Relaxed structures: AgMnSe2

Films of AgMnSe2 with (10-10) faces were cut to different thicknesses. Each has the bulk's composition, and bare surfaces. The in-plane lattice was held at the bulk's, and all atoms relaxed.

The (10-10) surface of AgMnSe2 (P-3m1), 6.5 Å film, spin-polarized, relaxed in r2SCAN:
8
Lattice="3.8191 0 0 0 6.4278 0 0 0 18.428" pbc="T T F"
Se 0 1.677 6.539
Mn 1.91 2.914 7.673
Ag 1.91 0.063 7.774
Se 0 4.56 8.304
Se 1.91 1.868 10.124
Ag 0 6.364 10.654
Mn 0 3.514 10.755
Se 1.91 4.751 11.889

The (10-10) surface of AgMnSe2 (P-3m1), 6.5 Å film, spin-polarized, relaxed in PBEsol:
8
Lattice="3.7606 0 0 0 6.2526 0 0 0 18.428" pbc="T T F"
Se 0 1.645 6.567
Mn 1.88 2.824 7.713
Ag 1.88 0.061 7.79
Se 0 4.437 8.342
Se 1.88 1.816 10.086
Ag 0 6.192 10.638
Mn 0 3.428 10.715
Se 1.88 4.608 11.861

The (10-10) surface of AgMnSe2 (P-3m1), 6.5 Å film, spin-polarized, relaxed in r2SCAN+rVV10:
8
Lattice="3.7974 0 0 0 6.3954 0 0 0 18.428" pbc="T T F"
Se 0 1.663 6.543
Mn 1.899 2.903 7.67
Ag 1.899 0.072 7.818
Se 0 4.536 8.308
Se 1.899 1.859 10.12
Ag 0 6.323 10.61
Mn 0 3.493 10.758
Se 1.899 4.733 11.885

The (10-10) surface of AgMnSe2 (P-3m1), 9.8 Å film, spin-polarized, relaxed in r2SCAN:
12
Lattice="3.8191 0 0 0 6.4278 0 0 0 21.6848" pbc="T T F"
Se 0 1.533 6.409
Mn 1.91 2.76 7.552
Ag 1.91 6.26 7.627
Se 0 4.328 8.339
Se 1.91 1.633 9.916
Ag 0 0 10.842
Mn 0 3.214 10.842
Se 1.91 4.795 11.769
Se 0 2.099 13.345
Ag 1.91 0.168 14.058
Mn 1.91 3.668 14.133
Se 0 4.895 15.275

The (10-10) surface of AgMnSe2 (P-3m1), 9.8 Å film, spin-polarized, relaxed in PBEsol:
12
Lattice="3.7606 0 0 0 6.2526 0 0 0 21.6848" pbc="T T F"
Se 0 1.573 6.472
Mn 1.88 2.76 7.615
Ag 1.88 6.151 7.651
Se 0 4.296 8.431
Se 1.88 1.638 9.902
Ag 0 0 10.842
Mn 0 3.126 10.842
Se 1.88 4.615 11.783
Se 0 1.957 13.254
Ag 1.88 0.101 14.033
Mn 1.88 3.493 14.07
Se 0 4.68 15.213

The (10-10) surface of AgMnSe2 (P-3m1), 9.8 Å film, spin-polarized, relaxed in r2SCAN+rVV10:
12
Lattice="3.7974 0 0 0 6.3954 0 0 0 21.6848" pbc="T T F"
Se 0 1.546 6.423
Mn 1.899 2.775 7.563
Ag 1.899 6.251 7.658
Se 0 4.337 8.366
Se 1.899 1.633 9.914
Ag 0 0 10.842
Mn 0 3.198 10.842
Se 1.899 4.762 11.771
Se 0 2.059 13.319
Ag 1.899 0.144 14.027
Mn 1.899 3.621 14.121
Se 0 4.85 15.262

The (10-10) surface of AgMnSe2 (P-3m1), 13.0 Å film, spin-polarized, relaxed in r2SCAN:
16
Lattice="3.8191 0 0 0 6.4278 0 0 0 24.9415" pbc="T T F"
Se 0 2.558 6.29
Ag 1.91 0.771 7.286
Mn 1.91 3.716 7.532
Se 0 5.343 8.2
Se 1.91 2.292 9.727
Ag 0 0.165 10.567
Mn 0 3.441 10.972
Se 1.91 4.839 11.97
Se 0 1.588 12.972
Mn 1.91 2.987 13.97
Ag 1.91 6.263 14.375
Se 0 4.136 15.214
Se 1.91 1.085 16.742
Mn 0 2.711 17.409
Ag 0 5.657 17.656
Se 1.91 3.87 18.651

The (10-10) surface of AgMnSe2 (P-3m1), 13.0 Å film, spin-polarized, relaxed in PBEsol:
16
Lattice="3.7606 0 0 0 6.2526 0 0 0 24.9415" pbc="T T F"
Se 0 2.533 6.374
Ag 1.88 0.784 7.347
Mn 1.88 3.635 7.619
Se 0 5.23 8.261
Se 1.88 2.266 9.766
Ag 0 0.161 10.587
Mn 0 3.351 11.026
Se 1.88 4.732 12.005
Se 0 1.521 12.937
Mn 1.88 2.901 13.915
Ag 1.88 6.091 14.355
Se 0 3.986 15.176
Se 1.88 1.022 16.681
Mn 0 2.617 17.323
Ag 0 5.468 17.594
Se 1.88 3.719 18.567

The (10-10) surface of AgMnSe2 (P-3m1), 13.0 Å film, spin-polarized, relaxed in r2SCAN+rVV10:
16
Lattice="3.7974 0 0 0 6.3954 0 0 0 24.9415" pbc="T T F"
Se 0 2.281 6.351
Ag 1.899 0.512 7.398
Mn 1.899 3.451 7.577
Se 0 5.055 8.312
Se 1.899 2.091 9.792
Ag 0 0.096 10.616
Mn 0 3.39 10.919
Se 1.899 4.782 11.94
Se 0 1.613 13.001
Mn 1.899 3.006 14.022
Ag 1.899 6.3 14.326
Se 0 4.304 15.15
Se 1.899 1.34 16.63
Mn 0 2.944 17.364
Ag 0 5.883 17.543
Se 1.899 4.114 18.59
